Cd4SiGe3N8 (P-4)

This crystal was modelled from CaSiN2 (I-42d) by replacing Ca by Ba, then replacing 75% of the Si by Ge in an ordered pattern, then replacing Ba by Cd.

How was it computed?
Structure relaxed by HSE06 in the program VASP. Relaxed separately: r2SCAN (VASP) and the machine-learned potential PET-OMAD-S.

Computing times, on virtual CPUs of a shared Intel Xeon server
Method | k-points | One run
HSE06 (VASP) | 3×3×2 | not given
r2SCAN (VASP) | 4×4×3 | not given
TASK (GPAW) | 4×4×3 | 2.4 min on 4 CPUs
LAK (VASP) | 4×4×3 | not given
DD-r2SCANH (VASP) | 2×2×2 | not given
PET-OMAD-S | n/a | under 1 s on 1 CPU
One run is the wall time to compute the 16-atom cell from scratch, at fixed geometry with those k-points, plus any analysis of its bands, orbitals and charges, which differs between methods. One run of DD-r2SCANH (VASP) leaves out the run for its permittivity. Semilocal runs correct the energies, forces and stresses of HSE06 (VASP) for a coarse k-mesh, and a single run's time leaves them out.

The cell's proportions changed by 37% as it relaxed. The HSE06 k-mesh is coarse, which can put its gap about 0.1 eV off.

What does the calculation predict?
Property | Method and value
Band gap (eV) | HSE06 gives 2.36, r2SCAN gives 1.46
Formation energy (eV/atom) | HSE06 gives −0.178, r2SCAN gives −0.275, PET-OMAD-S gives −0.243
Volume per atom (Å³) | HSE06 gives 12.70, r2SCAN gives 12.79, PET-OMAD-S gives 12.68
Bulk modulus (GPa) | PET-OMAD-S gives 160
Harmonic-mean electron mass (m_e) | r2SCAN gives 0.180

In HSE06 the gap is indirect; the conduction edge is mainly N s and Cd s.

What is known of its stability?
At 0 K, PET-OMAD-S finds no imaginary vibration in a supercell of 64 atoms.

Where are the atoms?
{"space_group": "P-4 (No. 81)", "abc_angstrom": [4.88, 4.88, 8.534], "angles": [90, 90, 90], "sites": [["N", "4h", 0.3202, 0.2511, 0.1282], ["N", "4h", 0.1691, 0.2418, 0.6172], ["Si", "1b", 0, 0, 0.5], ["Ge", "1c", 0.5, 0.5, 0], ["Ge", "2g", 0.5, 0, 0.2554], ["Cd", "1a", 0, 0, 0], ["Cd", "1d", 0.5, 0.5, 0.5], ["Cd", "2g", 0, 0.5, 0.257]]}